Relaxed structures: WCo2Ni

A uniaxial stress strained WCo2Ni along [001]. Positive strain is tensile. The atoms and the rest of the lattice relaxed, so that the only stress is the imposed one.

WCo2Ni (P4/mmm), relaxed in BEEF-vdW (VASP):
{"group": "P4/mmm", "cell": {"a": 3.669, "c": 3.508}, "sites": [["Co", "2e", 0, 0.5, 0.5], ["Ni", "1c", 0.5, 0.5, 0], ["W", "1a", 0, 0, 0]]}

WCo2Ni (P4/mmm), -1.2% uniaxial strain along [001], relaxed in r2SCAN (VASP):
{"group": "P4/mmm", "cell": {"a": 3.641, "c": 3.428}, "sites": [["Co", "2e", 0, 0.5, 0.5], ["Ni", "1c", 0.5, 0.5, 0], ["W", "1a", 0, 0, 0]]}

WCo2Ni (P4/mmm), -1.2% uniaxial strain along [001], relaxed in PBEsol (VASP):
{"group": "P4/mmm", "cell": {"a": 3.628, "c": 3.419}, "sites": [["Co", "2e", 0, 0.5, 0.5], ["Ni", "1c", 0.5, 0.5, 0], ["W", "1a", 0, 0, 0]]}

WCo2Ni (P4/mmm), -1.2% uniaxial strain along [001], relaxed in BEEF-vdW (VASP):
{"group": "P4/mmm", "cell": {"a": 3.686, "c": 3.466}, "sites": [["Co", "2e", 0, 0.5, 0.5], ["Ni", "1c", 0.5, 0.5, 0], ["W", "1a", 0, 0, 0]]}

WCo2Ni (P4/mmm), +1.2% uniaxial strain along [001], relaxed in r2SCAN (VASP):
{"group": "P4/mmm", "cell": {"a": 3.61, "c": 3.511}, "sites": [["Co", "2e", 0, 0.5, 0.5], ["Ni", "1c", 0.5, 0.5, 0], ["W", "1a", 0, 0, 0]]}

WCo2Ni (P4/mmm), +1.2% uniaxial strain along [001], relaxed in PBEsol (VASP):
{"group": "P4/mmm", "cell": {"a": 3.597, "c": 3.502}, "sites": [["Co", "2e", 0, 0.5, 0.5], ["Ni", "1c", 0.5, 0.5, 0], ["W", "1a", 0, 0, 0]]}

WCo2Ni (P4/mmm), +1.2% uniaxial strain along [001], relaxed in BEEF-vdW (VASP):
{"group": "P4/mmm", "cell": {"a": 3.654, "c": 3.55}, "sites": [["Co", "2e", 0, 0.5, 0.5], ["Ni", "1c", 0.5, 0.5, 0], ["W", "1a", 0, 0, 0]]}

WCo2Ni (P4/mmm), +2.4% uniaxial strain along [001], relaxed in r2SCAN (VASP):
{"group": "P4/mmm", "cell": {"a": 3.596, "c": 3.553}, "sites": [["Co", "2e", 0, 0.5, 0.5], ["Ni", "1c", 0.5, 0.5, 0], ["W", "1a", 0, 0, 0]]}

WCo2Ni (P4/mmm), +2.4% uniaxial strain along [001], relaxed in PBEsol (VASP):
{"group": "P4/mmm", "cell": {"a": 3.583, "c": 3.544}, "sites": [["Co", "2e", 0, 0.5, 0.5], ["Ni", "1c", 0.5, 0.5, 0], ["W", "1a", 0, 0, 0]]}

WCo2Ni (P4/mmm), +2.4% uniaxial strain along [001], relaxed in BEEF-vdW (VASP):
{"group": "P4/mmm", "cell": {"a": 3.64, "c": 3.592}, "sites": [["Co", "2e", 0, 0.5, 0.5], ["Ni", "1c", 0.5, 0.5, 0], ["W", "1a", 0, 0, 0]]}

WCo2Ni (P4/mmm), +2.4% uniaxial strain along [001], other dimensions held, relaxed in r2SCAN (VASP):
{"group": "P4/mmm", "cell": {"a": 3.625, "c": 3.553}, "sites": [["Co", "2e", 0, 0.5, 0.5], ["Ni", "1c", 0.5, 0.5, 0], ["W", "1a", 0, 0, 0]]}

WCo2Ni (P4/mmm), +2.4% uniaxial strain along [001], other dimensions held, relaxed in PBEsol (VASP):
{"group": "P4/mmm", "cell": {"a": 3.612, "c": 3.544}, "sites": [["Co", "2e", 0, 0.5, 0.5], ["Ni", "1c", 0.5, 0.5, 0], ["W", "1a", 0, 0, 0]]}

WCo2Ni (P4/mmm), +2.4% uniaxial strain along [001], other dimensions held, relaxed in BEEF-vdW (VASP):
{"group": "P4/mmm", "cell": {"a": 3.669, "c": 3.592}, "sites": [["Co", "2e", 0, 0.5, 0.5], ["Ni", "1c", 0.5, 0.5, 0], ["W", "1a", 0, 0, 0]]}
